Relaxed structures: ZrTiPt2Si2

One point defect at a time was put into ZrTiPt2Si2: Si vacancy (10-fold site); Pt vacancy (next to 4 Si, 1 Ti and 3 Zr); Pt vacancy (next to 4 Si, 3 Ti and 1 Zr). The perfect cell has 24 atoms. Its lattice was held, and the atoms relaxed.

ZrTiPt2Si2 (R3m), relaxed in r2SCAN (our DFT code):
{"group": "R3m", "cell": {"a": 4.228, "c": 20.845}, "sites": [["Pt", "3a", 0, 0, 0.1207], ["Pt", "3a", 0, 0, 0.6279], ["Si", "3a", 0, 0, 0.2533], ["Si", "3a", 0, 0, 0.7478], ["Ti", "3a", 0, 0, 0.0001], ["Zr", "3a", 0, 0, 0.5002]]}

A neutral Si vacancy (10-fold site) in ZrTiPt2Si2 (R3m), 24-atom cell, relaxed in r2SCAN (our DFT code):
{"group": "R3m", "cell": {"a": 8.456, "c": 20.845}, "sites": [["Pt", "3a", 0, 0, 0.1114], ["Pt", "3a", 0, 0, 0.6292], ["Pt", "9b", 0.0062, 0.5031, 0.6292], ["Pt", "9b", 0.1678, 0.3355, 0.4558], ["Si", "3a", 0, 0, 0.75], ["Si", "9b", 0.0037, 0.5018, 0.2516], ["Si", "9b", 0.1689, 0.3378, 0.0816], ["Ti", "3a", 0, 0, 0.993], ["Ti", "9b", 0.1674, 0.3347, 0.3349], ["Zr", "3a", 0, 0, 0.5012], ["Zr", "9b", 0.1711, 0.3422, 0.8343]]}

A neutral Si vacancy (10-fold site) in ZrTiPt2Si2 (R3m), 24-atom cell, relaxed in PBEsol (our DFT code):
{"group": "R3m", "cell": {"a": 8.413, "c": 20.728}, "sites": [["Pt", "3a", 0, 0, 0.1112], ["Pt", "3a", 0, 0, 0.6291], ["Pt", "9b", 0.0053, 0.5026, 0.6291], ["Pt", "9b", 0.1678, 0.3357, 0.456], ["Si", "3a", 0, 0, 0.7501], ["Si", "9b", 0.0036, 0.5018, 0.2515], ["Si", "9b", 0.1692, 0.3383, 0.0817], ["Ti", "3a", 0, 0, 0.9927], ["Ti", "9b", 0.1673, 0.3347, 0.3348], ["Zr", "3a", 0, 0, 0.5014], ["Zr", "9b", 0.1713, 0.3425, 0.8344]]}

A neutral Pt vacancy (next to 4 Si, 1 Ti and 3 Zr) in ZrTiPt2Si2 (R3m), 24-atom cell, relaxed in r2SCAN (our DFT code):
{"group": "R3m", "cell": {"a": 8.456, "c": 20.845}, "sites": [["Pt", "3a", 0, 0, 0.6284], ["Pt", "9b", 0.0032, 0.5016, 0.6267], ["Pt", "9b", 0.1689, 0.3378, 0.4561], ["Si", "3a", 0, 0, 0.2573], ["Si", "3a", 0, 0, 0.7509], ["Si", "9b", 0.1694, 0.3388, 0.0801], ["Si", "9b", 0.1707, 0.3414, 0.5844], ["Ti", "3a", 0, 0, 0.0126], ["Ti", "9b", 0.1693, 0.3387, 0.3333], ["Zr", "3a", 0, 0, 0.5021], ["Zr", "9b", 0.187, 0.3739, 0.8287]]}

A neutral Pt vacancy (next to 4 Si, 1 Ti and 3 Zr) in ZrTiPt2Si2 (R3m), 24-atom cell, relaxed in PBEsol (our DFT code):
{"group": "R3m", "cell": {"a": 8.413, "c": 20.728}, "sites": [["Pt", "3a", 0, 0, 0.6283], ["Pt", "9b", 0.0034, 0.5017, 0.6266], ["Pt", "9b", 0.169, 0.3379, 0.4563], ["Si", "3a", 0, 0, 0.2574], ["Si", "3a", 0, 0, 0.7508], ["Si", "9b", 0.1694, 0.3388, 0.0801], ["Si", "9b", 0.1706, 0.3411, 0.5842], ["Ti", "3a", 0, 0, 0.0128], ["Ti", "9b", 0.1693, 0.3385, 0.3332], ["Zr", "3a", 0, 0, 0.5021], ["Zr", "9b", 0.1876, 0.3752, 0.8287]]}

A neutral Pt vacancy (next to 4 Si, 3 Ti and 1 Zr) in ZrTiPt2Si2 (R3m), 24-atom cell, relaxed in r2SCAN (our DFT code):
{"group": "R3m", "cell": {"a": 8.456, "c": 20.845}, "sites": [["Pt", "3a", 0, 0, 0.1205], ["Pt", "9b", 0.0042, 0.5021, 0.1201], ["Pt", "9b", 0.168, 0.3359, 0.9616], ["Si", "3a", 0, 0, 0.2552], ["Si", "3a", 0, 0, 0.7461], ["Si", "9b", 0.169, 0.338, 0.5865], ["Si", "9b", 0.1692, 0.3384, 0.0811], ["Ti", "3a", 0, 0, 0.001], ["Ti", "9b", 0.1815, 0.3629, 0.3295], ["Zr", "3a", 0, 0, 0.5141], ["Zr", "9b", 0.1675, 0.3349, 0.8329]]}

A neutral Pt vacancy (next to 4 Si, 3 Ti and 1 Zr) in ZrTiPt2Si2 (R3m), 24-atom cell, relaxed in PBEsol (our DFT code):
{"group": "R3m", "cell": {"a": 8.413, "c": 20.728}, "sites": [["Pt", "3a", 0, 0, 0.6208], ["Pt", "9b", 0.0042, 0.5021, 0.6202], ["Pt", "9b", 0.168, 0.336, 0.4615], ["Si", "3a", 0, 0, 0.246], ["Si", "3a", 0, 0, 0.7549], ["Si", "9b", 0.1689, 0.3377, 0.0864], ["Si", "9b", 0.1691, 0.3382, 0.5812], ["Ti", "3a", 0, 0, 0.5009], ["Ti", "9b", 0.1819, 0.3639, 0.8293], ["Zr", "3a", 0, 0, 0.0146], ["Zr", "9b", 0.1673, 0.3347, 0.3331]]}

A neutral Pt vacancy (next to 4 Si, 3 Ti and 1 Zr) in ZrTiPt2Si2 (R3m), 24-atom cell, relaxed in LDA (GPAW):
{"group": "R3m", "cell": {"a": 8.355, "c": 20.574}, "sites": [["Pt", "3a", 0, 0, 0.6211], ["Pt", "9b", 0.004, 0.502, 0.6204], ["Pt", "9b", 0.1679, 0.3358, 0.4613], ["Si", "3a", 0, 0, 0.2454], ["Si", "3a", 0, 0, 0.7548], ["Si", "9b", 0.1683, 0.3365, 0.0865], ["Si", "9b", 0.1691, 0.3382, 0.5812], ["Ti", "3a", 0, 0, 0.5009], ["Ti", "9b", 0.1818, 0.3636, 0.8292], ["Zr", "3a", 0, 0, 0.0144], ["Zr", "9b", 0.1673, 0.3345, 0.3331]]}
